Relaxed structures: Ti3Nb2

Films of Ti3Nb2 with (001) faces were cut to different thicknesses. Each has the bulk's composition, and bare surfaces. The in-plane lattice was held at the bulk's, and all atoms relaxed.

Ti3Nb2 (I4/mmm), relaxed in PBEsol:
{"group": "I4/mmm", "cell": {"a": 3.407, "c": 14.484}, "sites": [["Nb", "4e", 0, 0, 0.3975], ["Ti", "2a", 0, 0, 0], ["Ti", "4e", 0, 0, 0.1984]]}

Ti3Nb2 (I4/mmm), relaxed in r2SCAN+D3(BJ):
{"group": "I4/mmm", "cell": {"a": 3.421, "c": 14.547}, "sites": [["Nb", "4e", 0, 0, 0.3977], ["Ti", "2a", 0, 0, 0], ["Ti", "4e", 0, 0, 0.1985]]}

The (001) surface of Ti3Nb2 (I4/mmm), 7.3 Å film, relaxed in r2SCAN:
5
Lattice="3.448 0 0 0 3.448 0 0 0 18.751" pbc="T T F"
Ti 1.724 1.724 6.511
Nb 0 0 7.875
Ti 1.724 1.724 9.376
Nb 0 0 10.876
Ti 1.724 1.724 12.24

The (001) surface of Ti3Nb2 (I4/mmm), 7.3 Å film, relaxed in PBEsol:
5
Lattice="3.4071 0 0 0 3.4071 0 0 0 18.751" pbc="T T F"
Ti 1.704 1.704 6.532
Nb 0 0 7.874
Ti 1.704 1.704 9.376
Nb 0 0 10.877
Ti 1.704 1.704 12.219

The (001) surface of Ti3Nb2 (I4/mmm), 7.3 Å film, relaxed in r2SCAN+D3(BJ):
5
Lattice="3.4209 0 0 0 3.4209 0 0 0 18.751" pbc="T T F"
Ti 1.71 1.71 6.492
Nb 0 0 7.86
Ti 1.71 1.71 9.376
Nb 0 0 10.891
Ti 1.71 1.71 12.259

The (001) surface of Ti3Nb2 (I4/mmm), 14.5 Å film, relaxed in r2SCAN:
10
Lattice="3.448 0 0 0 3.448 0 0 0 26.0051" pbc="T T F"
Ti 1.724 1.724 6.504
Nb 0 0 7.844
Ti 1.724 1.724 9.351
Nb 0 0 10.835
Ti 1.724 1.724 12.252
Ti 0 0 13.753
Nb 1.724 1.724 15.17
Ti 0 0 16.654
Nb 1.724 1.724 18.162
Ti 0 0 19.501

The (001) surface of Ti3Nb2 (I4/mmm), 14.5 Å film, relaxed in PBEsol:
10
Lattice="3.4071 0 0 0 3.4071 0 0 0 26.0051" pbc="T T F"
Ti 1.704 1.704 6.568
Nb 0 0 7.888
Ti 1.704 1.704 9.386
Nb 0 0 10.881
Ti 1.704 1.704 12.271
Ti 0 0 13.734
Nb 1.704 1.704 15.124
Ti 0 0 16.619
Nb 1.704 1.704 18.117
Ti 0 0 19.437

The (001) surface of Ti3Nb2 (I4/mmm), 14.5 Å film, relaxed in r2SCAN+D3(BJ):
10
Lattice="3.4209 0 0 0 3.4209 0 0 0 26.0051" pbc="T T F"
Ti 1.71 1.71 6.506
Nb 0 0 7.854
Ti 1.71 1.71 9.367
Nb 0 0 10.857
Ti 1.71 1.71 12.263
Ti 0 0 13.742
Nb 1.71 1.71 15.148
Ti 0 0 16.639
Nb 1.71 1.71 18.151
Ti 0 0 19.499

The (001) surface of Ti3Nb2 (I4/mmm), 21.8 Å film, relaxed in r2SCAN:
15
Lattice="3.448 0 0 0 3.448 0 0 0 33.2592" pbc="T T F"
Ti 1.724 1.724 6.464
Nb 0 0 7.811
Ti 1.724 1.724 9.318
Nb 0 0 10.808
Ti 1.724 1.724 12.197
Ti 0 0 13.706
Nb 1.724 1.724 15.138
Ti 0 0 16.63
Nb 1.724 1.724 18.121
Ti 0 0 19.554
Ti 1.724 1.724 21.062
Nb 0 0 22.451
Ti 1.724 1.724 23.941
Nb 0 0 25.448
Ti 1.724 1.724 26.795

The (001) surface of Ti3Nb2 (I4/mmm), 21.8 Å film, relaxed in PBEsol:
15
Lattice="3.4071 0 0 0 3.4071 0 0 0 33.2592" pbc="T T F"
Ti 1.704 1.704 6.572
Nb 0 0 7.898
Ti 1.704 1.704 9.396
Nb 0 0 10.89
Ti 1.704 1.704 12.259
Ti 0 0 13.737
Nb 1.704 1.704 15.136
Ti 0 0 16.63
Nb 1.704 1.704 18.123
Ti 0 0 19.522
Ti 1.704 1.704 21
Nb 0 0 22.369
Ti 1.704 1.704 23.863
Nb 0 0 25.361
Ti 1.704 1.704 26.687

The (001) surface of Ti3Nb2 (I4/mmm), 21.8 Å film, relaxed in r2SCAN+D3(BJ):
15
Lattice="3.4209 0 0 0 3.4209 0 0 0 33.2592" pbc="T T F"
Ti 1.71 1.71 6.49
Nb 0 0 7.844
Ti 1.71 1.71 9.357
Nb 0 0 10.849
Ti 1.71 1.71 12.23
Ti 0 0 13.718
Nb 1.71 1.71 15.14
Ti 0 0 16.63
Nb 1.71 1.71 18.119
Ti 0 0 19.541
Ti 1.71 1.71 21.029
Nb 0 0 22.41
Ti 1.71 1.71 23.902
Nb 0 0 25.415
Ti 1.71 1.71 26.769
